Relaxed structures: Sc2GaAlO6

In Sc2GaAlO6, every Sc atom was replaced by In, Gd or Lu. Each began in the structure of Sc2GaAlO6, and the atoms and the lattice relaxed within its symmetry.

In2GaAlO6 (R3), relaxed in PBEsol (VASP):
{"group": "R3", "cell": {"a": 5.177, "c": 14.051}, "sites": [["Al", "3a", 0, 0, 0.8468], ["Ga", "3a", 0, 0, 0.1499], ["In", "3a", 0, 0, 0.3614], ["In", "3a", 0, 0, 0.635], ["O", "9b", 0.0198, 0.3027, 0.7574], ["O", "9b", 0.0476, 0.7036, 0.9116]]}

In2GaAlO6 (R3), relaxed in PBE (SIESTA):
{"group": "R3", "cell": {"a": 5.267, "c": 14.253}, "sites": [["Al", "3a", 0, 0, 0.8467], ["Ga", "3a", 0, 0, 0.1496], ["In", "3a", 0, 0, 0.3629], ["In", "3a", 0, 0, 0.6329], ["O", "9b", 0.0194, 0.3008, 0.7577], ["O", "9b", 0.0491, 0.7053, 0.9116]]}

Lu2GaAlO6 (R3), relaxed in PBEsol (VASP):
{"group": "R3", "cell": {"a": 5.234, "c": 14.164}, "sites": [["Al", "3a", 0, 0, 0.8465], ["Ga", "3a", 0, 0, 0.1505], ["Lu", "3a", 0, 0, 0.3624], ["Lu", "3a", 0, 0, 0.6332], ["O", "9b", 0.0248, 0.3038, 0.7572], ["O", "9b", 0.0521, 0.7102, 0.912]]}

Lu2GaAlO6 (R3), relaxed in PBE (SIESTA):
{"group": "R3", "cell": {"a": 5.306, "c": 14.324}, "sites": [["Al", "3a", 0, 0, 0.8467], ["Ga", "3a", 0, 0, 0.1496], ["Lu", "3a", 0, 0, 0.3627], ["Lu", "3a", 0, 0, 0.632], ["O", "9b", 0.0214, 0.301, 0.7573], ["O", "9b", 0.0516, 0.71, 0.9124]]}

In2GaAlO6 (R3), held on the lattice of Sc2GaAlO6, relaxed in PBEsol (VASP):
{"group": "R3", "cell": {"a": 5.103, "c": 13.739}, "sites": [["Al", "3a", 0, 0, 0.153], ["Ga", "3a", 0, 0, 0.8506], ["In", "3a", 0, 0, 0.3663], ["In", "3a", 0, 0, 0.6377], ["O", "9b", 0.0099, 0.6274, 0.4211], ["O", "9b", 0.0515, 0.3639, 0.9097]]}

In2GaAlO6 (R3), held on the lattice of Sc2GaAlO6, relaxed in PBE (SIESTA):
{"group": "R3", "cell": {"a": 5.164, "c": 13.865}, "sites": [["Al", "3a", 0, 0, 0.1531], ["Ga", "3a", 0, 0, 0.851], ["In", "3a", 0, 0, 0.3687], ["In", "3a", 0, 0, 0.6362], ["O", "9b", 0.009, 0.6247, 0.4209], ["O", "9b", 0.0533, 0.3657, 0.9094]]}
